Relaxed structures: GeSi5

One point defect at a time was put into GeSi5: Ge vacancy; Si interstitial; Li interstitial. The perfect cell has 24 atoms. Its lattice was held, and the atoms relaxed.

A neutral Ge vacancy in GeSi5 (P3m1), 24-atom cell, spin-polarized, relaxed in PBE (VASP):
{"group": "P3m1", "cell": {"a": 7.795, "c": 9.537}, "sites": [["Ge", "3d", 0.5001, 0.0003, 0.7498], ["Si", "1a", 0, 0, 0.5165], ["Si", "1b", "1/3", "2/3", 0.1618], ["Si", "1b", "1/3", "2/3", 0.4137], ["Si", "1c", "2/3", "1/3", 0.0911], ["Si", "1c", "2/3", "1/3", 0.8398], ["Si", "3d", 0.1591, 0.3183, 0.8287], ["Si", "3d", 0.1655, 0.331, 0.0796], ["Si", "3d", 0.3275, 0.1637, 0.4206], ["Si", "3d", 0.3293, 0.1647, 0.1684], ["Si", "3d", 0.5004, 0.0008, 0.4952]]}

A neutral Si interstitial in GeSi5 (P3m1), 24-atom cell, relaxed in PBE (VASP):
{"group": "P3m1", "cell": {"a": 7.795, "c": 9.537}, "sites": [["Ge", "1b", "1/3", "2/3", 0.7528], ["Ge", "3d", 0.3419, 0.171, 0.7552], ["Si", "1a", 0, 0, 0.0848], ["Si", "1a", 0, 0, 0.5407], ["Si", "1a", 0, 0, 0.8308], ["Si", "1b", "1/3", "2/3", 0.5004], ["Si", "1c", "2/3", "1/3", 0.157], ["Si", "1c", "2/3", "1/3", 0.4005], ["Si", "3d", 0.0036, 0.5018, 0.0902], ["Si", "3d", 0.0037, 0.5018, 0.8438], ["Si", "3d", 0.1651, 0.3302, 0.1696], ["Si", "3d", 0.1679, 0.3358, 0.4166], ["Si", "3d", 0.3514, 0.1757, 0.4975]]}

A neutral Li interstitial in GeSi5 (P3m1), 24-atom cell, relaxed in PBE (VASP):
{"group": "P3m1", "cell": {"a": 7.795, "c": 9.537}, "sites": [["Ge", "1b", "1/3", "2/3", 0.7491], ["Ge", "3d", 0.3359, 0.168, 0.7511], ["Li", "1a", 0, 0, 0.5871], ["Si", "1a", 0, 0, 0.0929], ["Si", "1a", 0, 0, 0.8469], ["Si", "1b", "1/3", "2/3", 0.4965], ["Si", "1c", "2/3", "1/3", 0.1607], ["Si", "1c", "2/3", "1/3", 0.4074], ["Si", "3d", 0.001, 0.5005, 0.0857], ["Si", "3d", 0.0024, 0.5012, 0.8382], ["Si", "3d", 0.1674, 0.3348, 0.1669], ["Si", "3d", 0.1677, 0.3354, 0.4146], ["Si", "3d", 0.3412, 0.1706, 0.4919]]}
